Orthorhombic WRh from first principles

This crystal was modelled from CrRh (Amm2) by replacing Cr by W.

How was it computed?
Structure relaxed by PBEsol in a DFT program. Also run on that structure: the hybrid HSE06. Relaxed separately: the machine-learned potential MACE-MPA-0 and r2SCAN.

Computing times, on virtual CPUs of a shared AMD EPYC server
Method | k-points | One run
PBEsol | 14×9×9 | 92 s on 1 CPU
r2SCAN | 14×9×9 | 58 s on 1 CPU
HSE06 | 11×7×7 | 53 s on 6 CPUs
MACE-MPA-0 | n/a | under 1 s on 1 CPU
PBEsol+DMFT (w2dynamics) | 12×8×8 | not given
One run is the wall time to compute the 6-atom cell from scratch, at fixed geometry with those k-points, plus any analysis of its bands, orbitals and charges, which differs between methods. DMFT's k-points and times are for primitive cells, which can have fewer atoms, and one run covers its bands and all the iterations of its loop.

A machine-learned potential finds that this structure, once disturbed, distorts and gains at least 97 meV per atom. HSE06 tends to make a metal's bands too wide and its moments too large, so a GGA is often nearer to measurement. The density of states is a broadened average over interpolated bands, and can be 20% or more from the value at the Fermi level itself.

Where are the atoms?
The crystal is orthorhombic (Amm2). Its primitive cell in POSCAR format:
WRh
1.0
2.7316 0 0
0 6.727 2.3783
0 -6.727 2.3783
W Rh
3 3
Direct
0 0.0058 0.0058
0 0.8384 0.502
0 0.502 0.8384
0.5 0.5197 0.5197
0.5 0.3385 0.0222
0.5 0.0222 0.3385

What does the calculation predict?
Formation energy (eV/atom): PBEsol gives −0.071, MACE-MPA-0 gives −0.080, r2SCAN gives −0.042
Volume per atom (Å³): PBEsol gives 14.57, MACE-MPA-0 gives 15.08, r2SCAN gives 14.87
Density of states within 0.4 eV of E_F (states/eV per atom): PBEsol gives 0.85, HSE06 gives 0.65, r2SCAN gives 0.70

It has no band gap in PBEsol, and the states at the Fermi level are mainly W d and Rh d. It has none in HSE06 either. Dynamical mean-field theory (PBEsol+DMFT in w2dynamics; U = 4.5 eV and J = 0.67 eV on Rh d) describes the paramagnet at 600 K. Such results depend on U and J. The paramagnet is a Fermi liquid. It has a mass enhancement of 1.0 and no large unscreened d moment.

What is known of its stability?
At 0 K, PBEsol finds it unstable, with imaginary vibration at the zone centre (down to 45i cm⁻¹).